Monoclinic Au7Sb3 from first principles

The starting structure is a calculated one from the Alexandria database (agm005535880).

How was it computed?
We optimised the atoms and lattice with plane-wave PBEsol in our DFT code, keeping the symmetry. We then ran the hybrid HSE06 (our DFT code) on the result. For comparison we relaxed it with the machine-learned potential PET-OMAD-S and r2SCAN (our DFT code).

Computing times, on virtual CPUs of a shared AMD EPYC server
Method | k-points | One run
PBEsol (our DFT code) | 9×6×9 | 70 s on 2 CPUs
r2SCAN-L (VASP) | 9×6×9 | not given
r2SCAN (our DFT code) | 9×6×9 | 70 s on 2 CPUs
HSE06 (our DFT code) | 9×6×9 | 3.4 min on 16 CPUs
PET-OMAD-S | n/a | under 1 s on 1 CPU
One run is the wall time to compute the 10-atom cell from scratch, at fixed geometry with those k-points, plus any analysis of its bands, orbitals and charges, which differs between methods.

The relaxed crystal lies within 0.1 Å of the higher symmetry Immm. In a test of crystals so near a higher symmetry, about one in twenty had stopped over 1 meV per atom short of its minimum. PBEsol: This metal's shear constants change too much with the k-mesh or smearing to give. HSE06 tends to make a metal's bands too wide and its moments too large, so a GGA is often nearer to measurement. The density of states is a broadened average over interpolated bands, and can be 20% or more from the value at the Fermi level itself. The k-mesh alone can make changes of about 3% in the density of states, so its trend here is hardly resolved.

What does the calculation predict?
Property | Method and value
Formation energy (eV/atom) | PBEsol gives 0.022, PET-OMAD-S gives 0.025, r2SCAN gives 0.066
Bulk modulus (GPa) | PBEsol gives 122, PET-OMAD-S gives 117
Density of states within 0.4 eV of E_F (states/eV per atom) | PBEsol gives 0.37, r2SCAN gives 0.35, HSE06 gives 0.31

What is known of its stability?
At 0 K, PBEsol finds no imaginary vibration at the zone centre, though r2SCAN finds it unstable, with imaginary vibration at the zone centre (down to 26i cm⁻¹). In PBEsol it is unstable against its elements.

Where are the atoms?
The crystal is monoclinic (C2/m). Its primitive cell in extended XYZ format, in Å:
10
Lattice="0 3.7762 0 -1.5861 0 5.4483 9.6781 -1.8881 -0.1559" pbc="T T T"
Sb -0.793 0 2.724
Sb 3.567 0 1.03
Sb 4.525 1.888 4.262
Au 0 0 0
Au 2.49 0 3.67
Au 5.602 1.888 1.622
Au 6.778 0 3.467
Au 1.314 1.888 1.826
Au 7.582 0 0.685
Au 0.51 1.888 4.608